NbPtS2Se2 (Cm)

NbPtS2Se2 was derived from TaPtS2Se2 (Cm; itself made from PtSe2 by substitution) by replacing Ta by Nb.

Structure relaxed by r2SCAN+D3(BJ) in the program VASP. Also run on that structure: the hybrid HSE06+D3(BJ) (VASP).

Computing times, on virtual CPUs of a shared Intel Xeon server
Method | k-points | One run
r2SCAN+D3(BJ) (VASP) | 11×8×11 | not given
r2SCAN+D3(BJ) (GPAW) | 11×8×11 | 8.3 min on 8 CPUs
HSE06+D3(BJ) (VASP) | 10×6×10 | not given
One run is the wall time to compute the 6-atom cell from scratch, at fixed geometry with those k-points, plus any analysis of its bands, orbitals and charges, which differs between methods. HSE06+D3(BJ) (VASP) takes its exact exchange from every second k-point along each axis.

The formation energy's elemental references include the S8 molecule. HSE06+D3(BJ) tends to make a metal's bands too wide and its moments too large, so a GGA is often nearer to measurement. The density of states is a broadened average over interpolated bands, and can be 20% or more from the value at the Fermi level itself.

{"space_group": "Cm (No. 8)", "abc_angstrom": [13.123, 3.503, 6.001], "angles": [90, 116.58, 90], "sites": [["S", "2a", 0.6366, 0, 0.9667], ["S", "2a", 0.8632, 0, 0.5298], ["Se", "2a", 0.3836, 0, 0.0448], ["Se", "2a", 0.1165, 0, 0.438], ["Nb", "2a", 0.4979, 0, 0.5539], ["Pt", "2a", 0.0022, 0, 0.9667]]}

Formation energy (eV/atom): r2SCAN+D3(BJ) gives −0.708
Volume per atom (Å³): r2SCAN+D3(BJ) gives 20.56
Density of states at E_F (states/eV per atom): r2SCAN+D3(BJ) gives 0.55, HSE06+D3(BJ) gives 0.37

It has no band gap in r2SCAN+D3(BJ), and the states at the Fermi level are mainly Nb d and Pt d. It has none in HSE06+D3(BJ) either.